Relaxed structures: Sr4SbP2

In Sr4SbP2, one Sb atom in 4 was replaced by Ge, As or In. All runs used one cell of 28 atoms, in which the atoms and the lattice relaxed.

Sr4SbP2 (I-42d), relaxed in r2SCAN:
{"group": "I-42d", "cell": {"a": 9.568, "c": 9.447}, "sites": [["P", "8d", 0.1233, 0.25, 0.625], ["Sb", "4a", 0, 0, 0], ["Sr", "16e", 0.0711, 0.174, 0.3152]]}

Sr4SbP2 (I-42d), relaxed in PBEsol:
{"group": "I-42d", "cell": {"a": 9.431, "c": 9.317}, "sites": [["P", "8d", 0.1251, 0.25, 0.625], ["Sb", "4a", 0, 0, 0], ["Sr", "16e", 0.0721, 0.1734, 0.3148]]}

Sr4SbP2 (I-42d), relaxed in r2SCAN+rVV10:
{"group": "I-42d", "cell": {"a": 9.512, "c": 9.402}, "sites": [["P", "8d", 0.1247, 0.25, 0.625], ["Sb", "4a", 0, 0, 0], ["Sr", "16e", 0.0723, 0.1734, 0.3144]]}

Sr4SbP2 (I-42d), relaxed in HSE06:
{"group": "I-42d", "cell": {"a": 9.564, "c": 9.422}, "sites": [["P", "8d", 0.1239, 0.25, 0.625], ["Sb", "4a", 0, 0, 0], ["Sr", "16e", 0.0711, 0.1742, 0.3157]]}

Ge substituting for Sb in Sr4SbP2 (I-42d), 1 in 4, relaxed in r2SCAN:
{"group": "P-4", "cell": {"a": 9.541, "c": 9.414}, "sites": [["Ge", "1a", 0, 0, 0], ["P", "4h", 0.1197, 0.2468, 0.6324], ["P", "4h", 0.2473, 0.633, 0.8787], ["Sb", "1d", 0.5, 0.5, 0.5], ["Sb", "2g", 0, 0.5, 0.2574], ["Sr", "4h", 0.0726, 0.3264, 0.9417], ["Sr", "4h", 0.0729, 0.1744, 0.3188], ["Sr", "4h", 0.1741, 0.5689, 0.5693], ["Sr", "4h", 0.3233, 0.5715, 0.1872]]}

Ge substituting for Sb in Sr4SbP2 (I-42d), 1 in 4, relaxed in PBEsol:
{"group": "P-4", "cell": {"a": 9.402, "c": 9.289}, "sites": [["Ge", "1a", 0, 0, 0], ["P", "4h", 0.122, 0.2473, 0.6307], ["P", "4h", 0.2476, 0.6332, 0.8778], ["Sb", "1d", 0.5, 0.5, 0.5], ["Sb", "2g", 0, 0.5, 0.2558], ["Sr", "4h", 0.0729, 0.3263, 0.9409], ["Sr", "4h", 0.0735, 0.1734, 0.3173], ["Sr", "4h", 0.1734, 0.5706, 0.5677], ["Sr", "4h", 0.3246, 0.5727, 0.187]]}

Ge substituting for Sb in Sr4SbP2 (I-42d), 1 in 4, relaxed in r2SCAN+rVV10:
{"group": "P-4", "cell": {"a": 9.484, "c": 9.372}, "sites": [["Ge", "1a", 0, 0, 0], ["P", "4h", 0.1214, 0.2471, 0.6314], ["P", "4h", 0.2473, 0.633, 0.8783], ["Sb", "1d", 0.5, 0.5, 0.5], ["Sb", "2g", 0, 0.5, 0.2564], ["Sr", "4h", 0.0734, 0.3268, 0.9417], ["Sr", "4h", 0.0737, 0.1737, 0.3174], ["Sr", "4h", 0.1734, 0.5705, 0.5678], ["Sr", "4h", 0.3243, 0.5726, 0.1877]]}

Ge substituting for Sb in Sr4SbP2 (I-42d), 1 in 4, relaxed in HSE06:
{"group": "P-4", "cell": {"a": 9.562, "c": 9.396}, "sites": [["Ge", "1a", 0, 0, 0], ["P", "4h", 0.1152, 0.2438, 0.6402], ["P", "4h", 0.2456, 0.6384, 0.8817], ["Sb", "1d", 0.5, 0.5, 0.5], ["Sb", "2g", 0, 0.5, 0.2644], ["Sr", "4h", 0.0736, 0.1771, 0.3247], ["Sr", "4h", 0.074, 0.3299, 0.9462], ["Sr", "4h", 0.175, 0.5646, 0.5747], ["Sr", "4h", 0.32, 0.5699, 0.1885]]}

As substituting for Sb in Sr4SbP2 (I-42d), 1 in 4, relaxed in r2SCAN:
{"group": "P-4", "cell": {"a": 9.515, "c": 9.402}, "sites": [["As", "1a", 0, 0, 0], ["P", "4h", 0.1234, 0.2505, 0.6235], ["P", "4h", 0.2526, 0.628, 0.8746], ["Sb", "1d", 0.5, 0.5, 0.5], ["Sb", "2g", 0, 0.5, 0.2467], ["Sr", "4h", 0.065, 0.3148, 0.9363], ["Sr", "4h", 0.0694, 0.1715, 0.3104], ["Sr", "4h", 0.1732, 0.5738, 0.5646], ["Sr", "4h", 0.3278, 0.5756, 0.1846]]}

As substituting for Sb in Sr4SbP2 (I-42d), 1 in 4, relaxed in PBEsol:
{"group": "P-4", "cell": {"a": 9.38, "c": 9.276}, "sites": [["As", "1a", 0, 0, 0], ["P", "4h", 0.1254, 0.2506, 0.6229], ["P", "4h", 0.2523, 0.6283, 0.8745], ["Sb", "1d", 0.5, 0.5, 0.5], ["Sb", "2g", 0, 0.5, 0.2467], ["Sr", "4h", 0.0663, 0.3157, 0.9362], ["Sr", "4h", 0.0702, 0.171, 0.3097], ["Sr", "4h", 0.1726, 0.5748, 0.564], ["Sr", "4h", 0.3284, 0.5761, 0.1849]]}

As substituting for Sb in Sr4SbP2 (I-42d), 1 in 4, relaxed in r2SCAN+rVV10:
{"group": "P-4", "cell": {"a": 9.46, "c": 9.359}, "sites": [["As", "1a", 0, 0, 0], ["P", "4h", 0.1251, 0.2504, 0.6231], ["P", "4h", 0.2521, 0.6279, 0.8747], ["Sb", "1d", 0.5, 0.5, 0.5], ["Sb", "2g", 0, 0.5, 0.2466], ["Sr", "4h", 0.0666, 0.3157, 0.9367], ["Sr", "4h", 0.0704, 0.1709, 0.3094], ["Sr", "4h", 0.1726, 0.5748, 0.5637], ["Sr", "4h", 0.3284, 0.5762, 0.1853]]}

In substituting for Sb in Sr4SbP2 (I-42d), 1 in 4, relaxed in r2SCAN:
{"group": "P-4", "cell": {"a": 9.608, "c": 9.443}, "sites": [["In", "1a", 0, 0, 0], ["P", "4h", 0.1144, 0.2406, 0.6487], ["P", "4h", 0.2405, 0.6451, 0.886], ["Sb", "1d", 0.5, 0.5, 0.5], ["Sb", "2g", 0, 0.5, 0.2689], ["Sr", "4h", 0.0759, 0.1813, 0.3341], ["Sr", "4h", 0.0824, 0.3426, 0.9488], ["Sr", "4h", 0.1755, 0.5591, 0.5789], ["Sr", "4h", 0.3165, 0.5675, 0.1916]]}

In substituting for Sb in Sr4SbP2 (I-42d), 1 in 4, relaxed in PBEsol:
{"group": "P-4", "cell": {"a": 9.47, "c": 9.317}, "sites": [["In", "1a", 0, 0, 0], ["P", "4h", 0.116, 0.2409, 0.6474], ["P", "4h", 0.2408, 0.645, 0.8849], ["Sb", "1d", 0.5, 0.5, 0.5], ["Sb", "2g", 0, 0.5, 0.2675], ["Sr", "4h", 0.0767, 0.1802, 0.3325], ["Sr", "4h", 0.0821, 0.3423, 0.9484], ["Sr", "4h", 0.175, 0.5605, 0.5773], ["Sr", "4h", 0.318, 0.5686, 0.1912]]}

In substituting for Sb in Sr4SbP2 (I-42d), 1 in 4, relaxed in r2SCAN+rVV10:
{"group": "P-4", "cell": {"a": 9.548, "c": 9.4}, "sites": [["In", "1a", 0, 0, 0], ["P", "4h", 0.1156, 0.2409, 0.6479], ["P", "4h", 0.2408, 0.6448, 0.8853], ["Sb", "1d", 0.5, 0.5, 0.5], ["Sb", "2g", 0, 0.5, 0.2678], ["Sr", "4h", 0.0768, 0.1807, 0.3329], ["Sr", "4h", 0.0825, 0.3429, 0.9489], ["Sr", "4h", 0.1749, 0.5608, 0.5772], ["Sr", "4h", 0.3178, 0.5689, 0.1919]]}

In substituting for Sb in Sr4SbP2 (I-42d), 1 in 4, relaxed in HSE06:
{"group": "P-4", "cell": {"a": 9.612, "c": 9.425}, "sites": [["In", "1a", 0, 0, 0], ["P", "4h", 0.1133, 0.2391, 0.6517], ["P", "4h", 0.239, 0.6479, 0.8874], ["Sb", "1d", 0.5, 0.5, 0.5], ["Sb", "2g", 0, 0.5, 0.2708], ["Sr", "4h", 0.0759, 0.1825, 0.3369], ["Sr", "4h", 0.0833, 0.3443, 0.9496], ["Sr", "4h", 0.1759, 0.5573, 0.5811], ["Sr", "4h", 0.3148, 0.5668, 0.1917]]}
